Relaxed structures: InVO4

In InVO4, one In atom in 4 (site 2 of 2) was replaced by Ti, Ga or Ge. All runs used one cell of 24 atoms, in which the atoms and the lattice relaxed.

InVO4 (C2/m), relaxed in r2SCAN+D3(BJ):
{"group": "C2/m", "cell": {"a": 10.281, "b": 9.404, "c": 7.045, "beta": 104.84}, "sites": [["In", "4g", 0, 0.1875, 0], ["In", "4i", 0.2115, 0, 0.3677], ["O", "4i", 0.141, 0, 0.0382], ["O", "4i", 0.2062, 0, 0.6612], ["O", "8j", 0.0483, 0.1552, 0.3129], ["O", "8j", 0.1325, 0.3495, 0.6091], ["O", "8j", 0.1405, 0.3509, 0.0272], ["V", "4h", 0, 0.2516, 0.5], ["V", "4i", 0.227, 0.5, 0.0956]]}

Ti substituting for In (site 2 of 2) in InVO4 (C2/m), 1 in 4, spin-polarized, relaxed in HSE06:
24
Lattice="5.0354 -4.702 -0.0271 5.0354 4.702 -0.0271 -1.809 0 6.7984" pbc="T T T"
In 5.103 -2.981 0.004
In 5.103 2.981 0.004
O 6.39 -1.366 0.15
O 6.39 1.366 0.15
O 1.372 0 0.358
V 7.168 0 0.615
O 4.989 -3.28 2.172
O 4.989 3.28 2.172
O 7.398 0 2.268
O 2.844 -1.373 2.635
O 2.844 1.373 2.635
Ti 1.438 0 2.651
V 4.071 -2.312 3.336
V 4.071 2.312 3.336
O 5.193 -1.367 4.046
O 5.193 1.367 4.046
O 1.068 0 4.317
In 6.804 0 4.253
O 3.346 -3.234 4.616
O 3.346 3.234 4.616
V 1.229 0 6.199
O 1.84 -1.528 6.549
O 6.921 0 6.458
O 1.84 1.528 6.549

Ti substituting for In (site 2 of 2) in InVO4 (C2/m), 1 in 4, spin-polarized, relaxed in PBEsol:
24
Lattice="5.0627 -4.7004 -0.0358 5.0627 4.7004 -0.0358 -1.8306 0 6.7685" pbc="T T T"
In 5.114 -2.961 -0.008
In 5.114 2.961 -0.008
O 6.47 -1.402 0.111
O 6.47 1.402 0.111
O 1.408 0 0.323
V 7.222 0 0.587
O 5.009 -3.285 2.121
O 5.009 3.285 2.121
O 7.467 0 2.245
O 2.82 -1.359 2.633
Ti 1.458 0 2.571
O 2.82 1.359 2.633
V 4.079 -2.319 3.308
V 4.079 2.319 3.308
O 5.231 -1.38 4.035
O 5.231 1.38 4.035
In 6.819 0 4.217
O 1.009 0 4.354
O 3.333 -3.239 4.615
O 3.333 3.239 4.615
V 1.142 0 6.099
O 6.972 0 6.437
O 1.878 -1.415 6.566
O 1.878 1.415 6.566

Ti substituting for In (site 2 of 2) in InVO4 (C2/m), 1 in 4, spin-polarized, relaxed in r2SCAN:
24
Lattice="5.0572 -4.7039 -0.0238 5.0572 4.7039 -0.0238 -1.8125 0 6.7835" pbc="T T T"
In 5.119 -2.971 0
In 5.119 2.971 0
O 6.453 -1.394 0.142
O 6.453 1.394 0.142
O 1.398 0 0.322
V 7.211 0 0.62
O 5.009 -3.282 2.143
O 5.009 3.282 2.143
O 7.452 0 2.281
O 2.841 -1.382 2.634
Ti 1.441 0 2.595
O 2.841 1.382 2.634
V 4.084 -2.32 3.331
V 4.084 2.32 3.331
O 5.222 -1.372 4.059
O 5.222 1.372 4.059
In 6.818 0 4.256
O 1.045 0 4.361
O 3.342 -3.244 4.628
O 3.342 3.244 4.628
V 1.191 0 6.127
O 6.972 0 6.47
O 1.885 -1.457 6.57
O 1.885 1.457 6.57

Ti substituting for In (site 2 of 2) in InVO4 (C2/m), 1 in 4, spin-polarized, relaxed in r2SCAN+D3(BJ):
24
Lattice="5.0435 -4.6927 -0.0273 5.0435 4.6927 -0.0273 -1.8124 0 6.769" pbc="T T T"
In 5.107 -2.965 -0.004
In 5.107 2.965 -0.004
O 6.437 -1.392 0.136
O 6.437 1.392 0.136
O 1.394 0 0.324
V 7.194 0 0.615
O 4.994 -3.276 2.134
O 4.994 3.276 2.134
O 7.437 0 2.274
O 2.829 -1.379 2.619
Ti 1.433 0 2.586
O 2.829 1.379 2.619
V 4.069 -2.317 3.319
V 4.069 2.317 3.319
O 5.204 -1.37 4.05
O 5.204 1.37 4.05
In 6.793 0 4.243
O 1.039 0 4.347
O 3.33 -3.238 4.615
O 3.33 3.238 4.615
V 1.185 0 6.115
O 6.951 0 6.45
O 1.871 -1.461 6.556
O 1.871 1.461 6.556

Ga substituting for In (site 2 of 2) in InVO4 (C2/m), 1 in 4, relaxed in HSE06:
24
Lattice="5.0427 -4.685 -0.0223 5.0427 4.685 -0.0223 -1.8055 0 6.7374" pbc="T T T"
In 5.107 -2.948 0.016
In 5.107 2.948 0.016
O 6.459 -1.391 0.131
O 6.459 1.391 0.131
O 1.421 0 0.326
V 7.194 0 0.614
O 4.994 -3.275 2.134
O 4.994 3.275 2.134
O 7.401 0 2.259
Ga 1.424 0 2.538
O 2.855 -1.379 2.609
O 2.855 1.379 2.609
V 4.06 -2.301 3.305
V 4.06 2.301 3.305
O 5.192 -1.368 4.028
O 5.192 1.368 4.028
In 6.789 0 4.233
O 0.985 0 4.389
O 3.309 -3.212 4.602
O 3.309 3.212 4.602
V 1.171 0 6.06
O 6.968 0 6.443
O 1.93 -1.381 6.532
O 1.93 1.381 6.532

Ga substituting for In (site 2 of 2) in InVO4 (C2/m), 1 in 4, relaxed in PBEsol:
24
Lattice="5.0477 -4.6906 -0.0305 5.0477 4.6906 -0.0305 -1.8182 0 6.745" pbc="T T T"
In 5.115 -2.955 0.008
In 5.115 2.955 0.008
O 6.476 -1.403 0.105
O 6.476 1.403 0.105
O 1.422 0 0.334
V 7.21 0 0.602
O 4.997 -3.288 2.125
O 4.997 3.288 2.125
O 7.42 0 2.262
Ga 1.426 0 2.524
O 2.839 -1.384 2.589
O 2.839 1.384 2.589
V 4.052 -2.315 3.297
V 4.052 2.315 3.297
O 5.189 -1.373 4.039
O 5.189 1.373 4.039
In 6.777 0 4.231
O 0.977 0 4.378
O 3.301 -3.225 4.606
O 3.301 3.225 4.606
V 1.159 0 6.062
O 6.975 0 6.44
O 1.921 -1.392 6.548
O 1.921 1.392 6.548

Ga substituting for In (site 2 of 2) in InVO4 (C2/m), 1 in 4, relaxed in r2SCAN:
24
Lattice="5.0448 -4.6891 -0.0296 5.0448 4.6891 -0.0296 -1.816 0 6.7475" pbc="T T T"
In 5.113 -2.953 0.008
In 5.113 2.953 0.008
O 6.472 -1.404 0.118
O 6.472 1.404 0.118
O 1.422 0 0.329
V 7.206 0 0.61
O 4.994 -3.287 2.126
O 4.994 3.287 2.126
O 7.421 0 2.267
Ga 1.423 0 2.53
O 2.834 -1.382 2.593
O 2.834 1.382 2.593
V 4.05 -2.312 3.299
V 4.05 2.312 3.299
O 5.19 -1.374 4.038
O 5.19 1.374 4.038
In 6.776 0 4.235
O 0.971 0 4.377
O 3.302 -3.223 4.607
O 3.302 3.223 4.607
V 1.16 0 6.061
O 6.97 0 6.444
O 1.92 -1.394 6.541
O 1.92 1.394 6.541

Ga substituting for In (site 2 of 2) in InVO4 (C2/m), 1 in 4, relaxed in r2SCAN+D3(BJ):
24
Lattice="5.0326 -4.6789 -0.0315 5.0326 4.6789 -0.0315 -1.8142 0 6.7314" pbc="T T T"
In 5.102 -2.947 0.005
In 5.102 2.947 0.005
O 6.461 -1.403 0.113
O 6.461 1.403 0.113
O 1.419 0 0.33
V 7.191 0 0.607
O 4.982 -3.28 2.117
O 4.982 3.28 2.117
O 7.408 0 2.263
Ga 1.418 0 2.518
O 2.823 -1.381 2.579
O 2.823 1.381 2.579
V 4.037 -2.31 3.288
V 4.037 2.31 3.288
O 5.174 -1.372 4.031
O 5.174 1.372 4.031
In 6.754 0 4.224
O 0.964 0 4.363
O 3.29 -3.218 4.596
O 3.29 3.218 4.596
V 1.154 0 6.045
O 6.953 0 6.427
O 1.913 -1.392 6.526
O 1.913 1.392 6.526

Ge substituting for In (site 2 of 2) in InVO4 (C2/m), 1 in 4, spin-polarized, relaxed in HSE06:
24
Lattice="5.1331 -4.7052 0.0393 5.1331 4.7052 0.0393 -1.7546 0 6.8143" pbc="T T T"
In 5.159 -2.961 0.065
O 1.383 0 0.072
In 5.159 2.961 0.065
O 6.516 -1.389 0.234
O 6.516 1.389 0.234
V 7.277 0 0.707
O 4.982 -3.181 2.196
O 4.982 3.181 2.196
O 7.49 0 2.351
O 2.996 -1.344 2.766
Ge 1.77 0 2.754
O 2.996 1.344 2.766
V 4.24 -2.297 3.451
V 4.24 2.297 3.451
O 5.407 -1.394 4.173
O 5.407 1.394 4.173
O 1.122 0 4.422
In 7.011 0 4.375
O 3.439 -3.23 4.707
O 3.439 3.23 4.707
V 1.244 0 6.146
O 1.996 -1.381 6.633
O 7.128 0 6.623
O 1.996 1.381 6.633

Ge substituting for In (site 2 of 2) in InVO4 (C2/m), 1 in 4, spin-polarized, relaxed in PBEsol (doubtful):
24
Lattice="5.0668 -4.6965 -0.0272 5.0668 4.6965 -0.0272 -1.8203 0 6.7923" pbc="T T T"
In 5.125 -2.959 0.003
In 5.125 2.959 0.003
O 6.481 -1.401 0.127
O 6.481 1.401 0.127
O 1.413 0 0.205
V 7.229 0 0.614
O 5.007 -3.272 2.145
O 5.007 3.272 2.145
O 7.45 0 2.273
Ge 1.465 0 2.592
O 2.845 -1.349 2.666
O 2.845 1.349 2.666
V 4.085 -2.309 3.34
V 4.085 2.309 3.34
O 5.237 -1.375 4.075
O 5.237 1.375 4.075
In 6.83 0 4.259
O 0.996 0 4.372
O 3.327 -3.232 4.64
O 3.327 3.232 4.64
V 1.168 0 6.087
O 6.994 0 6.493
O 1.909 -1.401 6.588
O 1.909 1.401 6.588

Ge substituting for In (site 2 of 2) in InVO4 (C2/m), 1 in 4, spin-polarized, relaxed in r2SCAN:
24
Lattice="5.1001 -4.7 0.0108 5.1001 4.7 0.0108 -1.7811 0 6.8203" pbc="T T T"
In 5.141 -2.961 0.044
In 5.141 2.961 0.044
O 1.39 0 0.091
O 6.501 -1.402 0.199
O 6.501 1.402 0.199
V 7.254 0 0.683
O 4.991 -3.219 2.181
O 4.991 3.219 2.181
O 7.473 0 2.339
O 2.917 -1.352 2.705
Ge 1.651 0 2.692
O 2.917 1.352 2.705
V 4.166 -2.303 3.412
V 4.166 2.303 3.412
O 5.326 -1.385 4.157
O 5.326 1.385 4.157
In 6.92 0 4.347
O 1.073 0 4.393
O 3.382 -3.229 4.692
O 3.382 3.229 4.692
V 1.215 0 6.122
O 1.959 -1.397 6.622
O 7.068 0 6.592
O 1.959 1.397 6.622

Ge substituting for In (site 2 of 2) in InVO4 (C2/m), 1 in 4, spin-polarized, relaxed in r2SCAN+D3(BJ):
24
Lattice="5.0266 -4.662 -0.0799 5.0266 4.662 -0.0799 -1.8759 0 6.7367" pbc="T T T"
In 5.114 -2.941 -0.051
In 5.114 2.941 -0.051
O 6.469 -1.403 0.032
O 6.469 1.403 0.032
O 1.435 0 0.306
V 7.206 0 0.513
O 4.999 -3.314 2.071
O 4.999 3.314 2.071
O 7.442 0 2.168
O 2.663 -1.331 2.563
Ge 1.353 0 2.563
O 2.663 1.331 2.563
V 3.97 -2.285 3.223
V 3.97 2.285 3.223
O 5.147 -1.374 3.945
O 5.147 1.374 3.945
In 6.721 0 4.115
O 0.935 0 4.339
O 3.24 -3.195 4.555
O 3.24 3.195 4.555
V 1.101 0 6.054
O 6.898 0 6.337
O 1.853 -1.381 6.557
O 1.853 1.381 6.557
